Relaxed structures: Fe8Sn

In Fe8Sn, every Fe atom was replaced by Cr, Mn, Mo or Ru. Each began in the structure of Fe8Sn, and the atoms and the lattice relaxed within its symmetry.

Fe8Sn (I4/mmm), spin-polarized, unstable to distortion according to a learned potential, relaxed in PBEsol (VASP):
{"group": "I4/mmm", "cell": {"a": 7.411, "c": 3.944}, "sites": [["Fe", "8h", 0.1715, 0.1715, 0.5], ["Fe", "8i", 0, 0.3431, 0], ["Sn", "2a", 0, 0, 0]]}

Mn8Sn (I4/mmm), relaxed in PBEsol (VASP):
{"group": "I4/mmm", "cell": {"a": 7.591, "c": 3.571}, "sites": [["Mn", "8h", 0.1854, 0.1854, 0.5], ["Mn", "8i", 0, 0.3497, 0], ["Sn", "2a", 0, 0, 0]]}

Cr8Sn (I4/mmm), held on the lattice of Fe8Sn, relaxed in PBEsol (VASP):
{"group": "I4/mmm", "cell": {"a": 7.409, "c": 3.945}, "sites": [["Cr", "8h", 0.1703, 0.1703, 0.5], ["Cr", "8i", 0, 0.3449, 0], ["Sn", "2a", 0, 0, 0]]}
